Orthorhombic Mg2NbSb3 from first principles

This crystal was derived from Mg2PN3 (Cmc21) by replacing N by Sb, then replacing P by Nb.

How was it computed?
We optimised the atoms and lattice with plane-wave r2SCAN in VASP, keeping the symmetry. For comparison we relaxed it with PBEsol (VASP) and the machine-learned potential SevenNet-l3i5.

Computing times, on virtual CPUs of a shared Intel Xeon server
Method | k-points | One run
r2SCAN (VASP) | 5×5×4 | not given
r2SCAN (GPAW) | 5×5×4 | 22 min on 8 CPUs
PBEsol (VASP) | 5×5×4 | not given
SCAN (VASP) | 5×5×4 | not given
TASK (GPAW) | 5×5×4 | 19 min on 8 CPUs
HSE06 (VASP) | 3×3×3 | not given
SevenNet-l3i5 | n/a | under 1 s on 1 CPU
PBEsol+DMFT (w2dynamics) | 6×6×6 | not given
One run is the wall time to compute the 12-atom cell from scratch, at fixed geometry with those k-points, plus any analysis of its bands, orbitals and charges, which differs between methods. DMFT's k-points and times are for primitive cells, which can have fewer atoms, and one run covers its bands and all the iterations of its loop.

An atom moved by 2.7 Å as the cell relaxed, so its bonds may not be those that it was built with. The cell's proportions changed by 30% as it relaxed.

Where are the atoms?
{"space_group": "Cmcm (No. 63)", "abc_angstrom": [14.05, 7.257, 5.81], "angles": [90, 90, 90], "sites": [["Sb", "4c", 0, 0.2766, 0.25], ["Sb", "8g", 0.3415, 0.3739, 0.25], ["Mg", "8e", 0.3263, 0, 0], ["Nb", "4c", 0, 0.6579, 0.25]]}

What is known of its stability?
At 0 K, SevenNet-l3i5 finds almost no stiffness against one strain.

What does the calculation predict?
Formation energy (eV/atom): r2SCAN gives −0.130, PBEsol gives −0.109, SevenNet-l3i5 gives −0.105
Volume per atom (Å³): r2SCAN gives 24.68, PBEsol gives 23.61, SevenNet-l3i5 gives 24.18

It has no band gap in r2SCAN. The hybrid TPSSh in the program VASP has no result, as it ends with partly filled bands, in which exact exchange at long range can trap a run. Dynamical mean-field theory (PBEsol+DMFT in w2dynamics; U = 3 eV and J = 0.48 eV on Nb d; a static U of 2 eV on Sb p) describes the paramagnet at 600 K. Such results depend on U and J, and some true Mott insulators stay metals. The paramagnet is a Fermi liquid. It has a mass enhancement of 1.1 and no large unscreened d moment.